LuCeSn6 (P4/mmm)

The starting structure is that of CeLaPd6 (P4/mmm), with La replaced by Lu and Pd replaced by Sn.

We optimised the atoms and lattice with plane-wave PBE in VASP, keeping the symmetry. For comparison we relaxed it with the machine-learned potential SevenNet-0.

Computing times, on virtual CPUs of a shared server
Method | k-points | One run
PBE (VASP) | 8×8×4 | 5.2 min on 8 CPUs
SevenNet-0 | n/a | under 1 s on 1 CPU
One run is the wall time to compute the 8-atom cell from scratch, at fixed geometry with those k-points, plus any analysis of its bands, orbitals and charges, which differs between methods.

The density of states is a broadened average over interpolated bands, and can be 20% or more from the value at the Fermi level itself. PBE: The 4f electrons are frozen in the core as in Lu3+, so there are no 4f levels or moments; without U the 4f levels lie too near the Fermi level. The spins were started parallel, and another order may lie lower.

The crystal is tetragonal (P4/mmm). Its primitive cell in fractional coordinates:
a, b, c = 4.717, 4.717, 9.39 Å; α, β, γ = 90°, 90°, 90°
Sn 0.5 0.5 0
Sn 0.5 0.5 0.5
Sn 0.5 0 0.2551
Sn 0.5 0 0.7449
Sn 0 0.5 0.2551
Sn 0 0.5 0.7449
Ce 0 0 0
Lu 0 0 0.5

Property | PBE | SevenNet-0
Formation energy (eV/atom) | −0.428 | −0.449
Spin moment per atom (μB) | 0.10 | n/a
Volume per atom (Å³) | 26.12 | 26.15
Bulk modulus (GPa) | n/a | 62
Density of states at E_F (states/eV per atom) | 1.07 | n/a

It has no band gap in PBE, and the states at the Fermi level are mainly Ce f. In GPAW, PBE gives a density of states at E_F of 1.18 states/eV per atom.

At 0 K, SevenNet-0 finds a vibration that is very soft or unstable.